Crystal record: Ba3Sr2Pd (Immm)

The starting structure is a calculated one from the Alexandria database (agm005832659).

r2SCAN: meta-GGA DFT, gave the structure
PBEsol: plane-wave DFT, relaxed for itself
SevenNet-l3i5: machine-learned potential, relaxed for itself
HSE06: hybrid DFT, relaxed for itself

Computing times, on virtual CPUs of a shared AMD EPYC server
Method | k-points | One run
r2SCAN | 9×9×9 | 1.8 min on 4 CPUs
PBEsol | 9×9×9 | 66 s on 2 CPUs
HSE06 | 9×9×9 | 52 s on 16 CPUs
HSE12s | 9×9×9 | 58 s on 16 CPUs
SevenNet-l3i5 | n/a | under 1 s on 1 CPU
One run is the wall time to compute the 6-atom cell from scratch, at fixed geometry with those k-points, plus any analysis of its bands, orbitals and charges, which differs between methods.

HSE06 tends to make a metal's bands too wide and its moments too large, so a GGA is often nearer to measurement. The density of states is a broadened average over interpolated bands, and can be 20% or more from the value at the Fermi level itself.

Formation energy (eV/atom): r2SCAN gives −0.218, PBEsol gives −0.192, SevenNet-l3i5 gives −0.223, HSE06 gives −0.258
Bulk modulus (GPa): PBEsol gives 13, SevenNet-l3i5 gives 26
Density of states within 0.4 eV of E_F (states/eV per atom): r2SCAN gives 1.00, PBEsol gives 1.06, HSE06 gives 0.86
Shear modulus (GPa): PBEsol gives 8, SevenNet-l3i5 gives 9

At 0 K, PBEsol finds no imaginary vibration at the zone centre, though SevenNet-l3i5 finds a vibration that is very soft or unstable.

The crystal is orthorhombic (Immm). Its primitive cell in POSCAR format:
Ba3Sr2Pd
1.0
-4.4938 0 0
0 6.3435 0
2.2469 -3.1718 -11.2511
Sr Pd Ba
2 1 3
Direct
0.7965 0.7965 0.5931
0.2035 0.2035 0.4069
0 0.5 0
0 0 0
0.5986 0.5986 0.1972
0.4014 0.4014 0.8028